Relaxed structures: MgZn3Se2Te2

Biaxial strain was applied to MgZn3Se2Te2 in the (0001) plane. Positive strain is tensile. Indices refer to the conventional cell of the ordered crystal (P3m1). The atoms and the rest of the lattice relaxed, so that the only stress is the imposed one.

MgZn3Se2Te2 (P3m1), relaxed in HSE06 (our DFT code):
{"group": "P3m1", "cell": {"a": 4.226, "c": 14.011}, "sites": [["Mg", "1b", "1/3", "2/3", 0.5023], ["Se", "1b", "1/3", "2/3", 0.1773], ["Se", "1c", "2/3", "1/3", 0.9479], ["Te", "1b", "1/3", "2/3", 0.7016], ["Te", "1c", "2/3", "1/3", 0.419], ["Zn", "1b", "1/3", "2/3", 0.0006], ["Zn", "1c", "2/3", "1/3", 0.2294], ["Zn", "1c", "2/3", "1/3", 0.7718]]}

MgZn3Se2Te2 (P3m1), relaxed in vdW-DF2 (VASP):
{"group": "P3m1", "cell": {"a": 4.37, "c": 14.418}, "sites": [["Mg", "1b", "1/3", "2/3", 0.501], ["Se", "1b", "1/3", "2/3", 0.1783], ["Se", "1c", "2/3", "1/3", 0.9463], ["Te", "1b", "1/3", "2/3", 0.6986], ["Te", "1c", "2/3", "1/3", 0.4232], ["Zn", "1b", "1/3", "2/3", 0.0008], ["Zn", "1c", "2/3", "1/3", 0.2329], ["Zn", "1c", "2/3", "1/3", 0.769]]}

MgZn3Se2Te2 (P3m1), relaxed in LDA (Quantum ESPRESSO):
{"group": "P3m1", "cell": {"a": 4.121, "c": 13.769}, "sites": [["Mg", "1b", "1/3", "2/3", 0.5033], ["Se", "1b", "1/3", "2/3", 0.1765], ["Se", "1c", "2/3", "1/3", 0.9487], ["Te", "1b", "1/3", "2/3", 0.7031], ["Te", "1c", "2/3", "1/3", 0.4164], ["Zn", "1b", "1/3", "2/3", 0.0005], ["Zn", "1c", "2/3", "1/3", 0.2279], ["Zn", "1c", "2/3", "1/3", 0.7737]]}

MgZn3Se2Te2 (P3m1), relaxed in r2SCAN+D3(BJ) (our DFT code):
{"group": "P3m1", "cell": {"a": 4.179, "c": 13.903}, "sites": [["Mg", "1b", "1/3", "2/3", 0.5028], ["Se", "1b", "1/3", "2/3", 0.1768], ["Se", "1c", "2/3", "1/3", 0.9483], ["Te", "1b", "1/3", "2/3", 0.7023], ["Te", "1c", "2/3", "1/3", 0.4177], ["Zn", "1b", "1/3", "2/3", 0.0006], ["Zn", "1c", "2/3", "1/3", 0.2288], ["Zn", "1c", "2/3", "1/3", 0.7727]]}

MgZn3Se2Te2 (P3m1), relaxed in vdW-DF-cx (SIESTA):
{"group": "P3m1", "cell": {"a": 4.244, "c": 14.054}, "sites": [["Mg", "1b", "1/3", "2/3", 0.5027], ["Se", "1b", "1/3", "2/3", 0.1771], ["Se", "1c", "2/3", "1/3", 0.949], ["Te", "1b", "1/3", "2/3", 0.7024], ["Te", "1c", "2/3", "1/3", 0.4181], ["Zn", "1b", "1/3", "2/3", 0], ["Zn", "1c", "2/3", "1/3", 0.2283], ["Zn", "1c", "2/3", "1/3", 0.7725]]}

MgZn3Se2Te2 (P3m1), -1.2% biaxial strain in the (0001) plane, relaxed in HSE06 (our DFT code):
{"group": "P3m1", "cell": {"a": 4.175, "c": 14.112}, "sites": [["Mg", "1b", "1/3", "2/3", 0.5032], ["Se", "1b", "1/3", "2/3", 0.1766], ["Se", "1c", "2/3", "1/3", 0.9473], ["Te", "1b", "1/3", "2/3", 0.7009], ["Te", "1c", "2/3", "1/3", 0.418], ["Zn", "1b", "1/3", "2/3", 0.0012], ["Zn", "1c", "2/3", "1/3", 0.23], ["Zn", "1c", "2/3", "1/3", 0.7728]]}

MgZn3Se2Te2 (P3m1), -1.2% biaxial strain in the (0001) plane, relaxed in PBEsol (our DFT code):
{"group": "P3m1", "cell": {"a": 4.123, "c": 14.021}, "sites": [["Mg", "1b", "1/3", "2/3", 0.5041], ["Se", "1b", "1/3", "2/3", 0.1758], ["Se", "1c", "2/3", "1/3", 0.9478], ["Te", "1b", "1/3", "2/3", 0.7025], ["Te", "1c", "2/3", "1/3", 0.4154], ["Zn", "1b", "1/3", "2/3", 0.0012], ["Zn", "1c", "2/3", "1/3", 0.2289], ["Zn", "1c", "2/3", "1/3", 0.7742]]}

MgZn3Se2Te2 (P3m1), -1.2% biaxial strain in the (0001) plane, relaxed in r2SCAN (our DFT code):
{"group": "P3m1", "cell": {"a": 4.155, "c": 14.069}, "sites": [["Mg", "1b", "1/3", "2/3", 0.5034], ["Se", "1b", "1/3", "2/3", 0.1761], ["Se", "1c", "2/3", "1/3", 0.9476], ["Te", "1b", "1/3", "2/3", 0.7018], ["Te", "1c", "2/3", "1/3", 0.4169], ["Zn", "1b", "1/3", "2/3", 0.0012], ["Zn", "1c", "2/3", "1/3", 0.2295], ["Zn", "1c", "2/3", "1/3", 0.7735]]}

MgZn3Se2Te2 (P3m1), -1.2% biaxial strain in the (0001) plane, relaxed in vdW-DF2 (VASP):
{"group": "P3m1", "cell": {"a": 4.318, "c": 14.51}, "sites": [["Mg", "1b", "1/3", "2/3", 0.5018], ["Se", "1b", "1/3", "2/3", 0.1777], ["Se", "1c", "2/3", "1/3", 0.9458], ["Te", "1b", "1/3", "2/3", 0.6981], ["Te", "1c", "2/3", "1/3", 0.4222], ["Zn", "1b", "1/3", "2/3", 0.0013], ["Zn", "1c", "2/3", "1/3", 0.2332], ["Zn", "1c", "2/3", "1/3", 0.7698]]}

MgZn3Se2Te2 (P3m1), -1.2% biaxial strain in the (0001) plane, relaxed in LDA (Quantum ESPRESSO):
{"group": "P3m1", "cell": {"a": 4.072, "c": 13.873}, "sites": [["Mg", "1b", "1/3", "2/3", 0.5042], ["Se", "1b", "1/3", "2/3", 0.1757], ["Se", "1c", "2/3", "1/3", 0.948], ["Te", "1b", "1/3", "2/3", 0.7023], ["Te", "1c", "2/3", "1/3", 0.4153], ["Zn", "1b", "1/3", "2/3", 0.0013], ["Zn", "1c", "2/3", "1/3", 0.2286], ["Zn", "1c", "2/3", "1/3", 0.7747]]}

MgZn3Se2Te2 (P3m1), -1.2% biaxial strain in the (0001) plane, relaxed in r2SCAN+D3(BJ) (our DFT code):
{"group": "P3m1", "cell": {"a": 4.129, "c": 14.002}, "sites": [["Mg", "1b", "1/3", "2/3", 0.5037], ["Se", "1b", "1/3", "2/3", 0.1761], ["Se", "1c", "2/3", "1/3", 0.9476], ["Te", "1b", "1/3", "2/3", 0.7015], ["Te", "1c", "2/3", "1/3", "5/12"], ["Zn", "1b", "1/3", "2/3", 0.0012], ["Zn", "1c", "2/3", "1/3", 0.2294], ["Zn", "1c", "2/3", "1/3", 0.7737]]}

MgZn3Se2Te2 (P3m1), -2.4% biaxial strain in the (0001) plane, relaxed in HSE06 (our DFT code):
{"group": "P3m1", "cell": {"a": 4.124, "c": 14.214}, "sites": [["Mg", "1b", "1/3", "2/3", 0.5041], ["Se", "1b", "1/3", "2/3", 0.1758], ["Se", "1c", "2/3", "1/3", 0.9467], ["Te", "1b", "1/3", "2/3", 0.7002], ["Te", "1c", "2/3", "1/3", 0.4169], ["Zn", "1b", "1/3", "2/3", 0.0019], ["Zn", "1c", "2/3", "1/3", 0.2307], ["Zn", "1c", "2/3", "1/3", 0.7738]]}

MgZn3Se2Te2 (P3m1), -2.4% biaxial strain in the (0001) plane, relaxed in PBEsol (our DFT code):
{"group": "P3m1", "cell": {"a": 4.073, "c": 14.126}, "sites": [["Mg", "1b", "1/3", "2/3", 0.5049], ["Se", "1b", "1/3", "2/3", 0.1751], ["Se", "1c", "2/3", "1/3", 0.9471], ["Te", "1b", "1/3", "2/3", 0.7016], ["Te", "1c", "2/3", "1/3", 0.4144], ["Zn", "1b", "1/3", "2/3", 0.002], ["Zn", "1c", "2/3", "1/3", 0.2296], ["Zn", "1c", "2/3", "1/3", 0.7753]]}

MgZn3Se2Te2 (P3m1), -2.4% biaxial strain in the (0001) plane, relaxed in r2SCAN (our DFT code):
{"group": "P3m1", "cell": {"a": 4.105, "c": 14.168}, "sites": [["Mg", "1b", "1/3", "2/3", 0.5043], ["Se", "1b", "1/3", "2/3", 0.1754], ["Se", "1c", "2/3", "1/3", 0.9469], ["Te", "1b", "1/3", "2/3", 0.701], ["Te", "1c", "2/3", "1/3", 0.4159], ["Zn", "1b", "1/3", "2/3", 0.0019], ["Zn", "1c", "2/3", "1/3", 0.2302], ["Zn", "1c", "2/3", "1/3", 0.7745]]}

MgZn3Se2Te2 (P3m1), -2.4% biaxial strain in the (0001) plane, relaxed in vdW-DF2 (VASP):
{"group": "P3m1", "cell": {"a": 4.265, "c": 14.602}, "sites": [["Mg", "1b", "1/3", "2/3", 0.5027], ["Se", "1b", "1/3", "2/3", 0.1771], ["Se", "1c", "2/3", "1/3", 0.9453], ["Te", "1b", "1/3", "2/3", 0.6975], ["Te", "1c", "2/3", "1/3", 0.4212], ["Zn", "1b", "1/3", "2/3", 0.0018], ["Zn", "1c", "2/3", "1/3", 0.2337], ["Zn", "1c", "2/3", "1/3", 0.7707]]}

MgZn3Se2Te2 (P3m1), -2.4% biaxial strain in the (0001) plane, relaxed in LDA (Quantum ESPRESSO):
{"group": "P3m1", "cell": {"a": 4.022, "c": 13.979}, "sites": [["Mg", "1b", "1/3", "2/3", 0.505], ["Se", "1b", "1/3", "2/3", 0.1749], ["Se", "1c", "2/3", "1/3", 0.9473], ["Te", "1b", "1/3", "2/3", 0.7014], ["Te", "1c", "2/3", "1/3", 0.4143], ["Zn", "1b", "1/3", "2/3", 0.0021], ["Zn", "1c", "2/3", "1/3", 0.2293], ["Zn", "1c", "2/3", "1/3", 0.7758]]}

MgZn3Se2Te2 (P3m1), -2.4% biaxial strain in the (0001) plane, relaxed in r2SCAN+D3(BJ) (our DFT code):
{"group": "P3m1", "cell": {"a": 4.079, "c": 14.103}, "sites": [["Mg", "1b", "1/3", "2/3", 0.5046], ["Se", "1b", "1/3", "2/3", 0.1753], ["Se", "1c", "2/3", "1/3", 0.9469], ["Te", "1b", "1/3", "2/3", 0.7007], ["Te", "1c", "2/3", "1/3", 0.4156], ["Zn", "1b", "1/3", "2/3", 0.0019], ["Zn", "1c", "2/3", "1/3", 0.2302], ["Zn", "1c", "2/3", "1/3", 0.7747]]}

MgZn3Se2Te2 (P3m1), -3.6% biaxial strain in the (0001) plane, relaxed in HSE06 (our DFT code):
{"group": "P3m1", "cell": {"a": 4.073, "c": 14.317}, "sites": [["Mg", "1b", "1/3", "2/3", 0.505], ["Se", "1b", "1/3", "2/3", 0.175], ["Se", "1c", "2/3", "1/3", 0.946], ["Te", "1b", "1/3", "2/3", 0.6993], ["Te", "1c", "2/3", "1/3", 0.4159], ["Zn", "1b", "1/3", "2/3", 0.0026], ["Zn", "1c", "2/3", "1/3", 0.2314], ["Zn", "1c", "2/3", "1/3", 0.7747]]}

MgZn3Se2Te2 (P3m1), -3.6% biaxial strain in the (0001) plane, relaxed in PBEsol (our DFT code):
{"group": "P3m1", "cell": {"a": 4.023, "c": 14.231}, "sites": [["Mg", "1b", "1/3", "2/3", 0.5057], ["Se", "1b", "1/3", "2/3", 0.1743], ["Se", "1c", "2/3", "1/3", 0.9464], ["Te", "1b", "1/3", "2/3", 0.7007], ["Te", "1c", "2/3", "1/3", 0.4134], ["Zn", "1b", "1/3", "2/3", 0.0028], ["Zn", "1c", "2/3", "1/3", 0.2304], ["Zn", "1c", "2/3", "1/3", 0.7763]]}

MgZn3Se2Te2 (P3m1), -3.6% biaxial strain in the (0001) plane, relaxed in r2SCAN (our DFT code):
{"group": "P3m1", "cell": {"a": 4.055, "c": 14.268}, "sites": [["Mg", "1b", "1/3", "2/3", 0.5051], ["Se", "1b", "1/3", "2/3", 0.1746], ["Se", "1c", "2/3", "1/3", 0.9462], ["Te", "1b", "1/3", "2/3", 0.7001], ["Te", "1c", "2/3", "1/3", 0.4149], ["Zn", "1b", "1/3", "2/3", 0.0026], ["Zn", "1c", "2/3", "1/3", 0.2309], ["Zn", "1c", "2/3", "1/3", 0.7755]]}

MgZn3Se2Te2 (P3m1), -3.6% biaxial strain in the (0001) plane, relaxed in vdW-DF2 (VASP):
{"group": "P3m1", "cell": {"a": 4.213, "c": 14.697}, "sites": [["Mg", "1b", "1/3", "2/3", 0.5035], ["Se", "1b", "1/3", "2/3", 0.1764], ["Se", "1c", "2/3", "1/3", 0.9448], ["Te", "1b", "1/3", "2/3", 0.6969], ["Te", "1c", "2/3", "1/3", 0.4202], ["Zn", "1b", "1/3", "2/3", 0.0024], ["Zn", "1c", "2/3", "1/3", 0.2342], ["Zn", "1c", "2/3", "1/3", 0.7717]]}

MgZn3Se2Te2 (P3m1), -3.6% biaxial strain in the (0001) plane, relaxed in LDA (Quantum ESPRESSO):
{"group": "P3m1", "cell": {"a": 3.973, "c": 14.086}, "sites": [["Mg", "1b", "1/3", "2/3", 0.5058], ["Se", "1b", "1/3", "2/3", 0.1741], ["Se", "1c", "2/3", "1/3", 0.9465], ["Te", "1b", "1/3", "2/3", 0.7004], ["Te", "1c", "2/3", "1/3", 0.4132], ["Zn", "1b", "1/3", "2/3", 0.0029], ["Zn", "1c", "2/3", "1/3", 0.2301], ["Zn", "1c", "2/3", "1/3", 0.7768]]}

MgZn3Se2Te2 (P3m1), -3.6% biaxial strain in the (0001) plane, relaxed in r2SCAN+D3(BJ) (our DFT code):
{"group": "P3m1", "cell": {"a": 4.029, "c": 14.205}, "sites": [["Mg", "1b", "1/3", "2/3", 0.5054], ["Se", "1b", "1/3", "2/3", 0.1745], ["Se", "1c", "2/3", "1/3", 0.9462], ["Te", "1b", "1/3", "2/3", 0.6998], ["Te", "1c", "2/3", "1/3", 0.4146], ["Zn", "1b", "1/3", "2/3", 0.0027], ["Zn", "1c", "2/3", "1/3", 0.231], ["Zn", "1c", "2/3", "1/3", 0.7757]]}

MgZn3Se2Te2 (P3m1), -3.6% biaxial strain in the (0001) plane, relaxed in vdW-DF-cx (SIESTA):
{"group": "P3m1", "cell": {"a": 4.091, "c": 14.407}, "sites": [["Mg", "1b", "1/3", "2/3", 0.5052], ["Se", "1b", "1/3", "2/3", 0.1746], ["Se", "1c", "2/3", "1/3", 0.9465], ["Te", "1b", "1/3", "2/3", 0.6997], ["Te", "1c", "2/3", "1/3", 0.4148], ["Zn", "1b", "1/3", "2/3", 0.0027], ["Zn", "1c", "2/3", "1/3", 0.2308], ["Zn", "1c", "2/3", "1/3", 0.7757]]}

MgZn3Se2Te2 (P3m1), -3.6% biaxial strain in the (0001) plane, other dimensions held, relaxed in HSE06 (our DFT code):
{"group": "P3m1", "cell": {"a": 4.073, "c": 14.012}, "sites": [["Mg", "1b", "1/3", "2/3", 0.5046], ["Se", "1b", "1/3", "2/3", 0.1759], ["Se", "1c", "2/3", "1/3", 0.947], ["Te", "1b", "1/3", "2/3", 0.6998], ["Te", "1c", "2/3", "1/3", 0.4166], ["Zn", "1b", "1/3", "2/3", 0.0018], ["Zn", "1c", "2/3", "1/3", 0.2304], ["Zn", "1c", "2/3", "1/3", 0.774]]}

MgZn3Se2Te2 (P3m1), -3.6% biaxial strain in the (0001) plane, other dimensions held, relaxed in PBEsol (our DFT code):
{"group": "P3m1", "cell": {"a": 4.023, "c": 13.917}, "sites": [["Mg", "1b", "1/3", "2/3", 0.5054], ["Se", "1b", "1/3", "2/3", 0.1752], ["Se", "1c", "2/3", "1/3", 0.9475], ["Te", "1b", "1/3", "2/3", 0.7011], ["Te", "1c", "2/3", "1/3", 0.4141], ["Zn", "1b", "1/3", "2/3", 0.0018], ["Zn", "1c", "2/3", "1/3", 0.2293], ["Zn", "1c", "2/3", "1/3", 0.7755]]}

MgZn3Se2Te2 (P3m1), -3.6% biaxial strain in the (0001) plane, other dimensions held, relaxed in r2SCAN (our DFT code):
{"group": "P3m1", "cell": {"a": 4.055, "c": 13.973}, "sites": [["Mg", "1b", "1/3", "2/3", 0.5048], ["Se", "1b", "1/3", "2/3", 0.1755], ["Se", "1c", "2/3", "1/3", 0.9472], ["Te", "1b", "1/3", "2/3", 0.7005], ["Te", "1c", "2/3", "1/3", 0.4156], ["Zn", "1b", "1/3", "2/3", 0.0018], ["Zn", "1c", "2/3", "1/3", 0.2299], ["Zn", "1c", "2/3", "1/3", 0.7747]]}

MgZn3Se2Te2 (P3m1), -3.6% biaxial strain in the (0001) plane, other dimensions held, relaxed in vdW-DF2 (VASP):
{"group": "P3m1", "cell": {"a": 4.213, "c": 14.417}, "sites": [["Mg", "1b", "1/3", "2/3", 0.5031], ["Se", "1b", "1/3", "2/3", 0.177], ["Se", "1c", "2/3", "1/3", 0.9456], ["Te", "1b", "1/3", "2/3", 0.6973], ["Te", "1c", "2/3", "1/3", 0.4206], ["Zn", "1b", "1/3", "2/3", 0.0018], ["Zn", "1c", "2/3", "1/3", 0.2334], ["Zn", "1c", "2/3", "1/3", 0.7711]]}

MgZn3Se2Te2 (P3m1), -3.6% biaxial strain in the (0001) plane, other dimensions held, relaxed in LDA (Quantum ESPRESSO):
{"group": "P3m1", "cell": {"a": 3.973, "c": 13.769}, "sites": [["Mg", "1b", "1/3", "2/3", 0.5055], ["Se", "1b", "1/3", "2/3", 0.1751], ["Se", "1c", "2/3", "1/3", 0.9477], ["Te", "1b", "1/3", "2/3", 0.7008], ["Te", "1c", "2/3", "1/3", 0.414], ["Zn", "1b", "1/3", "2/3", 0.0019], ["Zn", "1c", "2/3", "1/3", 0.2289], ["Zn", "1c", "2/3", "1/3", 0.7761]]}

MgZn3Se2Te2 (P3m1), -3.6% biaxial strain in the (0001) plane, other dimensions held, relaxed in r2SCAN+D3(BJ) (our DFT code):
{"group": "P3m1", "cell": {"a": 4.029, "c": 13.903}, "sites": [["Mg", "1b", "1/3", "2/3", 0.5051], ["Se", "1b", "1/3", "2/3", 0.1755], ["Se", "1c", "2/3", "1/3", 0.9473], ["Te", "1b", "1/3", "2/3", 0.7003], ["Te", "1c", "2/3", "1/3", 0.4153], ["Zn", "1b", "1/3", "2/3", 0.0018], ["Zn", "1c", "2/3", "1/3", 0.2299], ["Zn", "1c", "2/3", "1/3", 0.7749]]}
